Relaxed structures: Ba3Mg4La

Films of Ba3Mg4La with (110) faces were cut to different thicknesses. Each has the bulk's composition, and bare surfaces. Indices refer to the conventional cell of the ordered crystal (P4/mmm). The in-plane lattice was held at the bulk's, and all atoms relaxed.

Ba3Mg4La (P4/mmm), relaxed in PBEsol:
{"group": "P4/mmm", "cell": {"a": 4.155, "c": 16.931}, "sites": [["Ba", "1a", 0, 0, 0], ["Ba", "2g", 0, 0, 0.2622], ["La", "1b", 0, 0, 0.5], ["Mg", "2h", 0.5, 0.5, 0.1297], ["Mg", "2h", 0.5, 0.5, 0.3967]]}

The (110) surface of Ba3Mg4La (P4/mmm), 5.9 Å film, relaxed in r2SCAN:
16
Lattice="17.1752 0 0 0 6.0244 0 0 0 15.9283" pbc="T T F"
Ba 0 3.012 5.537
Mg 6.878 0 6.228
Mg 10.297 0 6.228
Ba 4.475 3.012 6.477
Ba 12.7 3.012 6.477
La 8.588 3.012 7.004
Mg 1.61 0 7.106
Mg 15.565 0 7.106
Mg 1.61 3.012 8.823
Mg 15.565 3.012 8.823
La 8.588 0 8.924
Ba 4.475 0 9.451
Ba 12.7 0 9.451
Mg 6.878 3.012 9.7
Mg 10.297 3.012 9.7
Ba 0 0 10.391

The (110) surface of Ba3Mg4La (P4/mmm), 5.9 Å film, relaxed in PBEsol:
16
Lattice="16.9411 0 0 0 5.8737 0 0 0 15.9283" pbc="T T F"
Ba 0 2.937 5.591
Ba 4.288 2.937 6.396
Ba 12.653 2.937 6.396
Mg 6.651 0 6.648
Mg 10.29 0 6.648
La 8.471 2.937 6.706
Mg 1.637 0 7.11
Mg 15.304 0 7.11
Mg 1.637 2.937 8.818
Mg 15.304 2.937 8.818
La 8.471 0 9.223
Mg 6.651 2.937 9.281
Mg 10.29 2.937 9.281
Ba 4.288 0 9.532
Ba 12.653 0 9.532
Ba 0 0 10.338

The (110) surface of Ba3Mg4La (P4/mmm), 8.8 Å film, relaxed in r2SCAN:
24
Lattice="17.1752 0 0 0 6.0244 0 0 0 18.8567" pbc="T T F"
Ba 4.525 3.012 6.249
Ba 12.651 3.012 6.249
Ba 0 3.012 6.355
Mg 2.189 0 6.59
Mg 6.881 0 6.58
Mg 10.294 0 6.58
Mg 14.987 0 6.59
La 8.588 3.012 6.794
Ba 0 0 9.428
Ba 4.484 0 9.428
La 8.588 0 9.428
Ba 12.691 0 9.428
Mg 2.331 3.012 9.428
Mg 6.561 3.012 9.428
Mg 10.614 3.012 9.428
Mg 14.844 3.012 9.428
La 8.588 3.012 12.063
Mg 2.189 0 12.266
Mg 6.881 0 12.276
Mg 10.294 0 12.276
Mg 14.987 0 12.266
Ba 0 3.012 12.502
Ba 4.525 3.012 12.607
Ba 12.651 3.012 12.607

The (110) surface of Ba3Mg4La (P4/mmm), 8.8 Å film, relaxed in PBEsol:
24
Lattice="16.9411 0 0 0 5.8737 0 0 0 18.8567" pbc="T T F"
Ba 4.46 2.937 6.294
Ba 12.481 2.937 6.294
Ba 0 2.937 6.396
Mg 6.744 0 6.647
Mg 10.197 0 6.647
Mg 2.178 0 6.667
Mg 14.763 0 6.667
La 8.471 2.937 6.842
Ba 0 0 9.428
Ba 4.41 0 9.428
La 8.471 0 9.428
Ba 12.531 0 9.428
Mg 2.308 2.937 9.428
Mg 6.453 2.937 9.428
Mg 10.488 2.937 9.428
Mg 14.633 2.937 9.428
La 8.471 2.937 12.014
Mg 2.178 0 12.19
Mg 6.744 0 12.21
Mg 10.197 0 12.21
Mg 14.763 0 12.19
Ba 0 2.937 12.461
Ba 4.46 2.937 12.563
Ba 12.481 2.937 12.563

The (110) surface of Ba3Mg4La (P4/mmm), 11.7 Å film, relaxed in r2SCAN:
32
Lattice="17.1752 0 0 0 6.0244 0 0 0 21.785" pbc="T T F"
Ba 0 3.012 5.983
Ba 4.555 3.012 6.114
Ba 12.62 3.012 6.114
La 8.588 3.012 6.606
Mg 2.134 0 6.706
Mg 6.911 0 6.696
Mg 10.264 0 6.696
Mg 15.041 0 6.706
Mg 2.135 3.012 8.889
Mg 15.041 3.012 8.889
Mg 6.703 3.012 9.26
Mg 10.472 3.012 9.26
Ba 4.433 0 9.452
Ba 12.742 0 9.452
Ba 0 0 9.583
La 8.588 0 9.665
La 8.588 3.012 12.12
Ba 0 3.012 12.202
Ba 4.433 3.012 12.333
Ba 12.742 3.012 12.333
Mg 6.703 0 12.525
Mg 10.472 0 12.525
Mg 2.135 0 12.896
Mg 15.041 0 12.896
Mg 2.134 3.012 15.079
Mg 6.911 3.012 15.089
Mg 10.264 3.012 15.089
Mg 15.041 3.012 15.079
La 8.588 0 15.179
Ba 4.555 0 15.671
Ba 12.62 0 15.671
Ba 0 0 15.802

The (110) surface of Ba3Mg4La (P4/mmm), 11.7 Å film, relaxed in PBEsol:
32
Lattice="16.9411 0 0 0 5.8737 0 0 0 21.785" pbc="T T F"
Ba 0 2.937 6.143
Ba 4.487 2.937 6.233
Ba 12.454 2.937 6.233
La 8.471 2.937 6.722
Mg 2.137 0 6.789
Mg 6.763 0 6.789
Mg 10.178 0 6.789
Mg 14.804 0 6.789
Mg 2.147 2.937 9.005
Mg 14.794 2.937 9.005
Mg 6.573 2.937 9.33
Mg 10.369 2.937 9.33
Ba 4.357 0 9.49
Ba 12.584 0 9.49
Ba 0 0 9.599
La 8.471 0 9.649
La 8.471 2.937 12.136
Ba 0 2.937 12.186
Ba 4.357 2.937 12.295
Ba 12.584 2.937 12.295
Mg 6.573 0 12.455
Mg 10.369 0 12.455
Mg 2.147 0 12.78
Mg 14.794 0 12.78
Mg 2.137 2.937 14.996
Mg 6.763 2.937 14.996
Mg 10.178 2.937 14.996
Mg 14.804 2.937 14.996
La 8.471 0 15.063
Ba 0 0 15.642
Ba 4.487 0 15.552
Ba 12.454 0 15.552

The (110) surface of Ba3Mg4La (P4/mmm), 14.6 Å film, relaxed in r2SCAN:
40
Lattice="17.1752 0 0 0 6.0244 0 0 0 24.7133" pbc="T T F"
Ba 0 3.012 6.06
Ba 4.566 3.012 6.162
Ba 12.609 3.012 6.162
Mg 2.222 0 6.588
Mg 6.917 0 6.58
Mg 10.258 0 6.58
Mg 14.953 0 6.588
La 8.588 3.012 6.629
Mg 2.224 3.012 9.068
Mg 14.951 3.012 9.068
Ba 0 0 9.386
Ba 4.493 0 9.377
Ba 12.682 0 9.377
Mg 6.752 3.012 9.359
Mg 10.423 3.012 9.359
La 8.588 0 9.494
Mg 2.169 0 12.357
Mg 6.787 0 12.357
Mg 10.388 0 12.357
Mg 15.006 0 12.357
Ba 0 3.012 12.357
Ba 4.426 3.012 12.357
La 8.588 3.012 12.357
Ba 12.749 3.012 12.357
La 8.588 0 15.22
Ba 0 0 15.328
Ba 4.493 0 15.337
Ba 12.682 0 15.337
Mg 6.752 3.012 15.354
Mg 10.423 3.012 15.354
Mg 2.224 3.012 15.646
Mg 14.951 3.012 15.646
Mg 2.222 0 18.125
Mg 6.917 0 18.134
Mg 10.258 0 18.134
Mg 14.953 0 18.125
La 8.588 3.012 18.084
Ba 4.566 3.012 18.551
Ba 12.609 3.012 18.551
Ba 0 3.012 18.654

The (110) surface of Ba3Mg4La (P4/mmm), 14.6 Å film, relaxed in PBEsol:
40
Lattice="16.9411 0 0 0 5.8737 0 0 0 24.7133" pbc="T T F"
Ba 0 2.937 6.224
Ba 4.507 2.937 6.298
Ba 12.434 2.937 6.298
Mg 2.207 0 6.717
Mg 6.776 0 6.714
Mg 10.165 0 6.714
Mg 14.734 0 6.717
La 8.471 2.937 6.792
Mg 2.222 2.937 9.18
Mg 14.719 2.937 9.18
Ba 4.421 0 9.45
Ba 12.521 0 9.45
Ba 0 0 9.452
Mg 6.608 2.937 9.458
Mg 10.333 2.937 9.458
La 8.471 0 9.553
Mg 2.155 0 12.357
Mg 6.651 0 12.357
Mg 10.29 0 12.357
Mg 14.786 0 12.357
Ba 0 2.937 12.357
Ba 4.345 2.937 12.357
La 8.471 2.937 12.357
Ba 12.596 2.937 12.357
La 8.471 0 15.16
Ba 0 0 15.261
Ba 4.421 0 15.264
Ba 12.521 0 15.264
Mg 6.608 2.937 15.256
Mg 10.333 2.937 15.256
Mg 2.222 2.937 15.533
Mg 14.719 2.937 15.533
La 8.471 2.937 17.921
Mg 2.207 0 17.997
Mg 6.776 0 17.999
Mg 10.165 0 17.999
Mg 14.734 0 17.997
Ba 4.507 2.937 18.415
Ba 12.434 2.937 18.415
Ba 0 2.937 18.49
